Orthorhombic Sr5Ti4CrO15 from first principles

The starting structure is that of Ba5Ti4MoO15 (Cmmm), with Mo replaced by Cr, and Ba replaced by Sr.

VASP relaxed the atoms and the lattice in PBE+U, with PBE PAW potentials (O, Ti_pv, Cr_pv, Sr_sv), a 520 eV cutoff, Gaussian smearing of 0.05 eV, U = 3.7 eV on Cr d and 6×4×4 k-points along the computed cell's own vectors. r2SCAN was run once at that geometry, with no U, from the same starting spins. Its potential for Cr has the 3p shell in the core. The spins are collinear and spin–orbit coupling is left out, so no moment has an orbital part. An atom's moment is the part within a sphere round it, so the atoms' moments needn't add up to the cell's. In a test, such moments on V to Ni lay typically 0.2 to 0.4 μB from measured ordered moments.

Computing times, on virtual CPUs of a shared server
Method | k-points | Work | Runs | Total CPU time
PBE+U (VASP) | 6×4×4 | 1 cell of 25 atoms, relaxed | 3 | 5.2 h
r2SCAN (VASP) | 6×4×4 | 1 cell of 25 atoms, fixed geometry | 1 | 2 h
A total includes any relaxation, mostly from another method's geometry, and further runs for band edges, spin states, other properties or references, whose cells and meshes can differ.

In a metal, r2SCAN tends to overstate moments. The PBE+U formation energy is against the pure elements, each relaxed by the same method but with no U on Cr. It includes the fitted corrections of Wang et al. (2021) that the Materials Project uses: −0.687 eV for each O and −1.999 eV for each Cr. In a test on known compounds, such values lay typically 0.05 eV per atom from measured enthalpies, and over 0.18 in one case of ten. It doesn't show whether the crystal is stable against other compounds.

The crystal is orthorhombic (Cmmm). Its 25-atom cell in POSCAR format:
Sr5Ti4CrO15
1.0
0 0 -3.9199
-5.5726 0 0
-2.7863 13.9264 0
O Ti Cr Sr
15 4 1 5
Direct
0 0.5994 0.2997
0 0.1994 0.0997
0 0.8006 0.9003
0 0.4006 0.7003
0 0 0.5
0 0.5 0.5
0 0.1009 0.2997
0 0.7008 0.0997
0 0.2992 0.9003
0 0.8991 0.7003
0.5 0.8002 0.3996
0.5 0.4003 0.1993
0.5 0 0
0.5 0.5997 0.8007
0.5 0.1998 0.6004
0 0.5987 0.8026
0 0.1996 0.6008
0 0.8004 0.3992
0 0.4013 0.1974
0 0 0
0.5 0.3002 0.3996
0.5 0.9004 0.1992
0.5 0.5 0
0.5 0.0996 0.8008
0.5 0.6998 0.6004

Spin moments in μB, in the same order of atoms:
PBE+U: 0.00 −0.02 −0.02 0.00 0.00 0.00 0.00 −0.02 −0.02 0.00 −0.01 −0.02 −0.17 −0.02 −0.01 0.02 0.00 0.00 0.02 2.37 0.00 0.00 0.00 0.00 0.00
r2SCAN: 0.00 0.00 0.00 0.00 0.00 0.00 0.00 0.00 0.00 0.00 0.00 −0.01 −0.13 −0.01 0.00 0.02 0.00 0.00 0.02 2.08 0.00 0.00 0.00 0.00 0.00

Net spin moment of the 25-atom cell: PBE+U gives 2.11 μB, r2SCAN gives 2.00 μB
Formation energy: PBE+U gives −3.358 eV/atom
Volume: PBE+U gives 12.17 Å³ per atom

In PBE+U the state given has parallel spins, and no gap or one of under 0.1 eV. Its spins started with sizes of 0.6 μB on Ti and 4 μB on Cr. The crystal was relaxed from a start with parallel spins. No other order was tried, so the true one is left open. The relaxation kept the symmetry of the atoms and their starting spins. Any distortions of under 0.02 Å were then averaged out.